Relaxed structures: La8GeSe4S3

The amount of Br in La8GeSe4S3 was varied, by putting it in place of one Se atom (site 2 of 2) in cells of 32 and 16 atoms. In each cell the atoms and the lattice relaxed.

La8GeSe4S3 (R-3m), relaxed in r2SCAN+SOC (our DFT code):
{"group": "R-3m", "cell": {"a": 8.528, "c": 21.14}, "sites": [["Ge", "3a", 0, 0, 0], ["La", "6c", 0, 0, 0.2553], ["La", "18h", 0.0013, 0.5007, 0.2544], ["S", "9e", 0, 0.5, 0], ["Se", "3b", 0, 0, 0.5], ["Se", "9d", 0, 0.5, 0.5]]}

La8GeSe4S3 (R-3m), relaxed in HSE06 (our DFT code):
{"group": "R-3m", "cell": {"a": 8.484, "c": 21.08}, "sites": [["Ge", "3a", 0, 0, 0], ["La", "6c", 0, 0, 0.2558], ["La", "18h", 0.0017, 0.5008, 0.2546], ["S", "9e", 0, 0.5, 0], ["Se", "3b", 0, 0, 0.5], ["Se", "9d", 0, 0.5, 0.5]]}

La8GeSe4S3 (R-3m), relaxed in LDA (CP2K):
{"group": "R-3m", "cell": {"a": 8.367, "c": 20.759}, "sites": [["Ge", "3a", 0, 0, 0], ["La", "6c", 0, 0, 0.2551], ["La", "18h", 0.0026, 0.5013, 0.2539], ["S", "9e", 0, 0.5, 0], ["Se", "3b", 0, 0, 0.5], ["Se", "9d", 0, 0.5, 0.5]]}

Br substituting for Se (site 2 of 2) in La8GeSe4S3 (R-3m), 12.5% Br, relaxed in r2SCAN (our DFT code):
{"group": "C2/m", "cell": {"a": 14.769, "b": 8.531, "c": 14.968, "beta": 109.24}, "sites": [["Br", "2d", 0, 0.5, 0.5], ["Ge", "4i", 0.249, 0.5, 0.7491], ["La", "4i", 0.1219, 0.5, 0.8677], ["La", "4i", 0.122, 0, 0.3685], ["La", "4i", 0.1227, 0, 0.8659], ["La", "4i", 0.1276, 0.5, 0.3625], ["La", "8j", 0.1273, 0.2518, 0.1322], ["La", "8j", 0.1312, 0.2394, 0.6359], ["S", "4i", 0.2488, 0.5, 0.2461], ["S", "8j", 0.0002, 0.2506, 0.2503], ["Se", "2a", 0, 0, 0], ["Se", "2b", 0, 0.5, 0], ["Se", "2c", 0, 0, 0.5], ["Se", "4e", 0.25, 0.25, 0], ["Se", "4f", 0.25, 0.25, 0.5]]}

Br substituting for Se (site 2 of 2) in La8GeSe4S3 (R-3m), 12.5% Br, relaxed in PBEsol (our DFT code):
{"group": "C2/m", "cell": {"a": 14.551, "b": 8.412, "c": 14.724, "beta": 109.3}, "sites": [["Br", "2d", 0, 0.5, 0.5], ["Ge", "4i", 0.2491, 0.5, 0.749], ["La", "4i", 0.1212, 0.5, 0.8687], ["La", "4i", 0.1214, 0, 0.3696], ["La", "4i", 0.1224, 0, 0.8667], ["La", "4i", 0.1264, 0.5, 0.3638], ["La", "8j", 0.1262, 0.2527, 0.1311], ["La", "8j", 0.1294, 0.24, 0.6341], ["S", "4i", 0.2492, 0.5, 0.2471], ["S", "8j", 0.0002, 0.2504, 0.2503], ["Se", "2a", 0, 0, 0], ["Se", "2b", 0, 0.5, 0], ["Se", "2c", 0, 0, 0.5], ["Se", "4e", 0.25, 0.25, 0], ["Se", "4f", 0.25, 0.25, 0.5]]}

Br substituting for Se (site 2 of 2) in La8GeSe4S3 (R-3m), 12.5% Br, relaxed in r2SCAN+SOC (our DFT code):
{"group": "C2/m", "cell": {"a": 14.77, "b": 8.529, "c": 14.968, "beta": 109.24}, "sites": [["Br", "2d", 0, 0.5, 0.5], ["Ge", "4i", 0.2491, 0.5, 0.7491], ["La", "4i", 0.1219, 0.5, 0.8677], ["La", "4i", 0.122, 0, 0.3685], ["La", "4i", 0.1227, 0, 0.866], ["La", "4i", 0.1275, 0.5, 0.3624], ["La", "8j", 0.1273, 0.2517, 0.1322], ["La", "8j", 0.1312, 0.2395, 0.6359], ["S", "4i", 0.2488, 0.5, 0.2461], ["S", "8j", 0.0002, 0.2506, 0.2503], ["Se", "2a", 0, 0, 0], ["Se", "2b", 0, 0.5, 0], ["Se", "2c", 0, 0, 0.5], ["Se", "4e", 0.25, 0.25, 0], ["Se", "4f", 0.25, 0.25, 0.5]]}

Br substituting for Se (site 2 of 2) in La8GeSe4S3 (R-3m), 12.5% Br, relaxed in HSE06 (our DFT code):
{"group": "C2/m", "cell": {"a": 14.705, "b": 8.488, "c": 14.929, "beta": 109.18}, "sites": [["Br", "2d", 0, 0.5, 0.5], ["Ge", "4i", 0.2491, 0.5, 0.7491], ["La", "4i", 0.1219, 0.5, 0.8674], ["La", "4i", 0.122, 0, 0.3684], ["La", "4i", 0.1235, 0, 0.865], ["La", "4i", 0.129, 0.5, 0.3614], ["La", "8j", 0.128, 0.2528, 0.1328], ["La", "8j", 0.1324, 0.237, 0.6369], ["S", "4i", 0.2484, 0.5, 0.245], ["S", "8j", 0.0002, 0.2508, 0.2504], ["Se", "2a", 0, 0, 0], ["Se", "2b", 0, 0.5, 0], ["Se", "2c", 0, 0, 0.5], ["Se", "4e", 0.25, 0.25, 0], ["Se", "4f", 0.25, 0.25, 0.5]]}

Br substituting for Se (site 2 of 2) in La8GeSe4S3 (R-3m), 12.5% Br, relaxed in LDA (CP2K):
{"group": "C2/m", "cell": {"a": 14.489, "b": 8.371, "c": 14.691, "beta": 109.23}, "sites": [["Br", "2d", 0, 0.5, 0.5], ["Ge", "4i", 0.2491, 0.5, 0.7491], ["La", "4i", 0.1215, 0.5, 0.8685], ["La", "4i", 0.1216, 0, 0.3693], ["La", "4i", 0.1225, 0, 0.8664], ["La", "4i", 0.1273, 0.5, 0.363], ["La", "8j", 0.1264, 0.2524, 0.1313], ["La", "8j", 0.1305, 0.2391, 0.635], ["S", "4i", 0.2489, 0.5, 0.2461], ["S", "8j", 0.0001, 0.2506, 0.2504], ["Se", "2a", 0, 0, 0], ["Se", "2b", 0, 0.5, 0], ["Se", "2c", 0, 0, 0.5], ["Se", "4e", 0.25, 0.25, 0], ["Se", "4f", 0.25, 0.25, 0.5]]}

Br substituting for Se (site 2 of 2) in La8GeSe4S3 (R-3m), 25% Br, relaxed in r2SCAN (our DFT code):
16
Lattice="4.2598 7.3763 0.0052 4.2598 -7.3763 -0.0052 0 4.9126 -7.102" pbc="T T T"
La 2.219 3.722 -5.489
La 6.301 3.722 -5.489
La 4.26 7.272 -5.513
La 4.26 0.005 -5.432
Se 2.13 -1.232 -3.554
Br 0 2.456 -3.551
Se 4.26 2.456 -3.551
Se 2.13 6.144 -3.548
La 4.26 4.907 -1.67
La 4.26 -2.36 -1.589
La 2.219 1.19 -1.613
La 6.301 1.19 -1.613
S 2.13 -3.688 -0.003
Ge 0 0 0
S 4.26 0 0
S 2.13 3.688 0.003

Br substituting for Se (site 2 of 2) in La8GeSe4S3 (R-3m), 25% Br, relaxed in PBEsol (our DFT code):
16
Lattice="4.2008 7.259 0.009 4.2008 -7.259 -0.009 0 4.8307 -6.9752" pbc="T T T"
La 2.181 3.642 -5.364
La 6.22 3.642 -5.364
La 4.201 7.181 -5.39
La 4.201 0.018 -5.322
Se 2.1 -1.214 -3.492
Br 0 2.415 -3.488
Se 4.201 2.415 -3.488
Se 2.1 6.045 -3.483
La 4.201 4.813 -1.654
La 4.201 -2.35 -1.585
La 2.181 1.189 -1.611
La 6.22 1.189 -1.611
S 2.1 -3.629 -0.004
Ge 0 0 0
S 4.201 0 0
S 2.1 3.629 0.004

Br substituting for Se (site 2 of 2) in La8GeSe4S3 (R-3m), 25% Br, relaxed in r2SCAN+SOC (our DFT code):
16
Lattice="4.2597 7.3759 0.0051 4.2597 -7.3759 -0.0051 0 4.9124 -7.1012" pbc="T T T"
La 2.218 3.722 -5.488
La 6.301 3.722 -5.488
La 4.26 7.273 -5.512
La 4.26 0.005 -5.431
Se 2.13 -1.232 -3.553
Br 0 2.456 -3.551
Se 4.26 2.456 -3.551
Se 2.13 6.144 -3.548
La 4.26 4.907 -1.67
La 4.26 -2.36 -1.589
La 2.218 1.191 -1.613
La 6.301 1.191 -1.613
S 2.13 -3.688 -0.003
Ge 0 0 0
S 4.26 0 0
S 2.13 3.688 0.003

Br substituting for Se (site 2 of 2) in La8GeSe4S3 (R-3m), 25% Br, relaxed in HSE06 (our DFT code):
16
Lattice="4.2407 7.3507 0.0045 4.2407 -7.3507 -0.0045 0 4.8962 -7.0871" pbc="T T T"
La 2.226 3.721 -5.488
La 6.256 3.721 -5.488
La 4.241 7.222 -5.516
La 4.241 0.004 -5.425
Se 2.12 -1.227 -3.546
Br 0 2.448 -3.544
Se 4.241 2.448 -3.544
Se 2.12 6.123 -3.541
La 4.241 4.892 -1.662
La 4.241 -2.325 -1.571
La 2.226 1.175 -1.599
La 6.256 1.175 -1.599
S 2.12 -3.675 -0.002
Ge 0 0 0
S 4.241 0 0
S 2.12 3.675 0.002

Br substituting for Se (site 2 of 2) in La8GeSe4S3 (R-3m), 25% Br, relaxed in LDA (CP2K):
16
Lattice="4.1798 7.2329 0.0044 4.1798 -7.2329 -0.0044 0 4.8177 -6.9683" pbc="T T T"
La 2.176 3.641 -5.368
La 6.183 3.641 -5.368
La 4.18 7.144 -5.396
La 4.18 0.016 -5.317
Se 2.09 -1.208 -3.486
Br 0 2.409 -3.484
Se 4.18 2.409 -3.484
Se 2.09 6.025 -3.482
La 4.18 4.802 -1.651
La 4.18 -2.326 -1.573
La 2.176 1.176 -1.6
La 6.183 1.176 -1.6
S 2.09 -3.616 -0.002
Ge 0 0 0
S 4.18 0 0
S 2.09 3.616 0.002
